Relaxed structures: MgMoO4

In MgMoO4, one Mo atom in 4 (site 1 of 2) was replaced by Cu, Te or Pb. All runs used one cell of 24 atoms, in which the atoms and the lattice relaxed.

MgMoO4 (C2/m), relaxed in r2SCAN (VASP):
{"group": "C2/m", "cell": {"a": 10.277, "b": 9.258, "c": 7.041, "beta": 107.29}, "sites": [["Mg", "4g", 0, 0.1788, 0], ["Mg", "4i", 0.2007, 0, 0.3573], ["Mo", "4h", 0, 0.2492, 0.5], ["Mo", "4i", 0.2305, 0.5, 0.0952], ["O", "4i", 0.1405, 0, 0.0395], ["O", "4i", 0.1989, 0, 0.6441], ["O", "8j", 0.0417, 0.1526, 0.3028], ["O", "8j", 0.1342, 0.3436, 0.0282], ["O", "8j", 0.1425, 0.3556, 0.6087]]}

MgMoO4 (C2/m), relaxed in LDA (SIESTA):
{"group": "C2/m", "cell": {"a": 10.22, "b": 9.185, "c": 7.013, "beta": 107.71}, "sites": [["Mg", "4g", 0, 0.1778, 0], ["Mg", "4i", 0.201, 0, 0.3574], ["Mo", "4h", 0, 0.2473, 0.5], ["Mo", "4i", 0.2317, 0.5, 0.0946], ["O", "4i", 0.1392, 0, 0.0399], ["O", "4i", 0.1948, 0, 0.6428], ["O", "8j", 0.042, 0.1513, 0.3018], ["O", "8j", 0.1346, 0.3423, 0.0251], ["O", "8j", 0.1432, 0.355, 0.6128]]}

Cu substituting for Mo (site 1 of 2) in MgMoO4 (C2/m), 1 in 4, spin-polarized, relaxed in r2SCAN (VASP):
24
Lattice="5.3569 -4.3498 -0.027 5.3569 4.3498 -0.027 -2.0707 0 6.636" pbc="T T T"
Mg 5.357 -2.568 -0.027
Mg 5.357 2.93 -0.027
O 3.934 -1.192 0.216
O 6.787 1.574 0.193
O 1.378 0.142 0.26
Mo 7.662 0.098 0.477
O 5.519 -2.674 2.004
O 5.163 3.007 2.033
O 7.749 -0.249 2.198
Mg 1.33 0.056 2.444
O 2.779 -1.83 2.535
O 3.132 0.987 2.547
Cu 4.322 -2.232 3.291
Mo 4.322 2.035 3.291
O 5.864 -1.83 4.047
O 5.511 0.987 4.035
Mg 7.313 0.056 4.138
O 0.894 -0.249 4.385
O 3.48 3.007 4.549
O 3.124 -2.674 4.578
Mo 0.981 0.098 6.105
O 7.265 0.142 6.322
O 4.709 -1.192 6.366
O 1.856 1.574 6.389

Cu substituting for Mo (site 1 of 2) in MgMoO4 (C2/m), 1 in 4, spin-polarized, relaxed in PBEsol (VASP):
24
Lattice="5.3729 -4.333 -0.0382 5.3729 4.333 -0.0382 -2.0907 0 6.6459" pbc="T T T"
Mg 5.373 -2.546 -0.038
Mg 5.373 2.921 -0.038
O 3.945 -1.18 0.227
O 6.822 1.581 0.185
O 1.375 0.151 0.267
Mo 7.697 0.1 0.444
O 5.542 -2.664 2.005
O 5.174 2.992 2.027
O 7.787 -0.262 2.159
Mg 1.341 0.035 2.473
O 3.144 0.975 2.536
O 2.746 -1.836 2.606
Cu 4.328 -2.184 3.285
Mo 4.328 2.027 3.285
O 5.909 -1.836 3.964
O 5.511 0.975 4.034
Mg 7.314 0.035 4.096
O 0.868 -0.262 4.41
O 3.481 2.992 4.542
O 3.114 -2.664 4.564
Mo 0.958 0.1 6.126
O 4.71 -1.18 6.343
O 7.28 0.151 6.302
O 1.833 1.581 6.384

Te substituting for Mo (site 1 of 2) in MgMoO4 (C2/m), 1 in 4, relaxed in r2SCAN (VASP):
24
Lattice="5.1626 -4.6182 -0.038 5.1626 4.6182 -0.038 -2.0083 0 6.744" pbc="T T T"
Mg 5.163 -2.949 -0.038
Mg 5.163 2.979 -0.038
O 6.487 1.451 0.128
O 6.487 -1.437 0.154
O 1.364 0.02 0.267
Mo 7.354 0.012 0.572
O 5.008 -3.215 2.009
O 4.975 3.213 2.005
O 7.558 0.008 2.32
Mg 1.359 -0.012 2.417
O 2.833 -1.383 2.51
O 2.914 1.313 2.623
Te 4.158 -2.274 3.334
Mo 4.158 2.304 3.334
O 5.403 1.313 4.045
O 5.484 -1.383 4.158
O 0.759 0.008 4.348
Mg 6.958 -0.012 4.251
O 3.309 -3.215 4.659
O 3.342 3.213 4.663
Mo 0.963 0.012 6.096
O 6.953 0.02 6.401
O 1.83 -1.437 6.514
O 1.829 1.451 6.54

Te substituting for Mo (site 1 of 2) in MgMoO4 (C2/m), 1 in 4, relaxed in PBEsol (VASP):
24
Lattice="5.1699 -4.6245 -0.0342 5.1699 4.6245 -0.0342 -2.0061 0 6.7582" pbc="T T T"
Mg 5.17 -2.944 -0.034
Mg 5.17 2.983 -0.034
O 6.499 1.452 0.13
O 6.497 -1.429 0.17
O 1.365 0.02 0.267
Mo 7.37 0.017 0.58
O 5.035 -3.227 2.01
O 4.986 3.215 2.018
O 7.578 0.022 2.328
Mg 1.368 -0.015 2.429
O 2.845 -1.391 2.491
O 2.929 1.309 2.632
Te 4.167 -2.288 3.345
Mo 4.167 2.305 3.345
O 5.405 1.309 4.058
O 5.488 -1.391 4.199
Mg 6.966 -0.015 4.261
O 0.756 0.022 4.361
O 3.299 -3.227 4.68
O 3.347 3.215 4.672
Mo 0.964 0.017 6.11
O 6.969 0.02 6.422
O 1.837 -1.429 6.52
O 1.835 1.452 6.559

Pb substituting for Mo (site 1 of 2) in MgMoO4 (C2/m), 1 in 4, spin-polarized, relaxed in r2SCAN (VASP):
24
Lattice="5.3442 -4.5412 -0.0761 5.3442 4.5412 -0.0761 -2.1264 0 6.8697" pbc="T T T"
Mg 5.344 -2.786 -0.076
Mg 5.344 2.948 -0.076
O 6.744 -1.322 0.116
O 6.762 1.509 0.064
O 1.422 0.007 0.188
Mo 7.656 0.088 0.534
O 5.427 -3.1 1.841
O 5.126 3.069 2.065
O 7.888 0.143 2.309
O 2.759 -1.358 2.432
Mg 1.315 0.004 2.423
O 3.071 1.106 2.621
Pb 4.281 -2.584 3.359
Mo 4.281 2.13 3.359
O 5.491 1.106 4.097
O 5.803 -1.358 4.285
Mg 7.247 0.004 4.294
O 0.674 0.143 4.408
O 3.436 3.069 4.652
O 3.135 -3.1 4.876
Mo 0.906 0.088 6.184
O 7.14 0.007 6.529
O 1.818 -1.322 6.601
O 1.8 1.509 6.654

Pb substituting for Mo (site 1 of 2) in MgMoO4 (C2/m), 1 in 4, spin-polarized, relaxed in PBEsol (VASP):
24
Lattice="5.3655 -4.5255 -0.0572 5.3655 4.5255 -0.0572 -2.1106 0 6.8603" pbc="T T T"
Mg 5.365 -2.788 -0.057
Mg 5.365 2.922 -0.057
O 6.799 1.496 0.079
O 6.78 -1.333 0.154
O 1.409 -0.007 0.202
Mo 7.703 0.077 0.546
O 5.427 -3.095 1.876
O 5.148 3.026 2.09
O 7.93 0.126 2.313
O 2.819 -1.246 2.418
Mg 1.28 -0.005 2.454
O 3.095 1.053 2.64
Pb 4.31 -2.404 3.373
Mo 4.31 2.086 3.373
O 5.525 1.053 4.106
O 5.802 -1.246 4.328
Mg 7.34 -0.005 4.292
O 0.69 0.126 4.433
O 3.472 3.026 4.656
O 3.193 -3.095 4.87
Mo 0.918 0.077 6.2
O 7.211 -0.007 6.544
O 1.841 -1.333 6.592
O 1.821 1.496 6.667
